Computed properties of Hf3ZrAu4In2 (Amm2)

Hf3ZrAu4In2 was derived from Hf2Au2In (P42/mnm) by replacing 25% of the Hf by Zr in an ordered pattern.

How was it computed?
r2SCAN: meta-GGA DFT, gave the structure
PBEsol: plane-wave DFT, relaxed for itself
MACE-MPA-0: machine-learned potential, relaxed for itself

Computing times, on virtual CPUs of a shared AMD EPYC server
Method | k-points | One run
r2SCAN | 4×4×5 | 3.8 min on 2 CPUs
PBEsol | 4×4×5 | 2.5 min on 2 CPUs
r2SCAN+rVV10 | 4×4×5 | 2.2 min on 2 CPUs
MACE-MPA-0 | n/a | under 1 s on 1 CPU
One run is the wall time to compute the 20-atom cell from scratch, at fixed geometry with those k-points, plus any analysis of its bands, orbitals and charges, which differs between methods.

The density of states is a broadened average over interpolated bands, and can be 20% or more from the value at the Fermi level itself.

Where are the atoms?
Orthorhombic, Amm2 (No. 38), with a = 7.010 Å, b = 10.642 Å, c = 10.720 Å
In 8f (0.250, 0.2501, 0.2499)
Zr 2a (0, 0, 0.1491), 2b (1/2, 0, 0.8034)
Hf 2a (0, 0, 0.8521), 4e (1/2, 0.3524, 0.0006), 4d (0, 0.1961, 0.4986), 2b (1/2, 0, 0.1951)
Au 4c (0.209, 0, 0.3715), 4c (0.204, 0, 0.6288), 8f (0.294, 0.1300, 0.0003)

What does the calculation predict?
Property | Method and value
Formation energy (eV/atom) | r2SCAN gives −0.543, PBEsol gives −0.531, MACE-MPA-0 gives −0.464
Volume per atom (Å³) | r2SCAN gives 19.99, PBEsol gives 19.59, MACE-MPA-0 gives 20.45
Bulk modulus (GPa) | r2SCAN gives 143, PBEsol gives 146, MACE-MPA-0 gives 129
Density of states within 0.4 eV of E_F (states/eV per atom) | r2SCAN gives 0.53, PBEsol gives 0.56
Shear modulus (GPa) | r2SCAN gives 62, PBEsol gives 63, MACE-MPA-0 gives 40

It has no band gap in r2SCAN.

What is known of its stability?
At 0 K, PBEsol finds no imaginary vibration at the zone centre.